Monoclinic Ag2In2TeS3 from first principles

This crystal was derived from AgInTe2 (I-42d) by replacing 75% of the Te by S in an ordered pattern.

Structure relaxed by r2SCAN in the program VASP. Also run on that structure: the hybrid HSE06@PBE (GPAW). Relaxed separately: PBEsol (VASP).

Computing times, on virtual CPUs of a shared Intel Xeon server
Method | k-points | One run
r2SCAN (VASP) | 6×6×6 | not given
r2SCAN (GPAW) | 6×6×6 | 5.3 min on 8 CPUs
PBEsol (VASP) | 6×6×6 | not given
revTPSS (VASP) | 6×6×6 | not given
HSE06@PBE (GPAW) | 3×3×3 | 6.9 min on 2 CPUs
One run is the wall time to compute the 8-atom cell from scratch, at fixed geometry with those k-points, plus any analysis of its bands, orbitals and charges, which differs between methods.

Spin-orbit coupling is left out of the properties listed below, though the crystal holds Te. The formation energy's elemental references include the S8 molecule.

data_Ag2In2TeS3
_symmetry_space_group_name_H-M 'C2'
_symmetry_Int_Tables_number 5
_cell_length_a 13.08
_cell_length_b 5.976
_cell_length_c 6.11
_cell_angle_alpha 90
_cell_angle_beta 116.7
_cell_angle_gamma 90
loop_
_atom_site_label
_atom_site_fract_x
_atom_site_fract_y
_atom_site_fract_z
Ag1 0.1406 0.1445 0.3642
In1 0.3717 0.1088 0.1099
S1 0 0.3767 0
S2 0.2509 0.8654 0.2328
Te1 0 0.886 0.5

In has 3 S at 2.49 to 2.51 and 1 Te at 2.77 Å; Ag has 3 S at 2.56 to 2.58 and 1 Te at 2.80 Å.

Band gap (eV): r2SCAN gives 0.73, HSE06@PBE gives 1.23, PBEsol gives 0.21
Formation energy (eV/atom): r2SCAN gives −0.510, PBEsol gives −0.361
Volume per atom (Å³): r2SCAN gives 26.67, PBEsol gives 25.85
Harmonic-mean electron mass (m_e): r2SCAN gives 0.109
Harmonic-mean hole mass (m_e): r2SCAN gives 0.29

In r2SCAN the gap is direct; the valence edge is mainly S p and Ag d.

At 0 K, the machine-learned potential PET-MAD-S 1.6 finds no imaginary vibration in a supercell of 64 atoms. Its r2SCAN energy of mixing from AgInTe2 and AgInS2 in the I-42d structure is +19 meV/atom.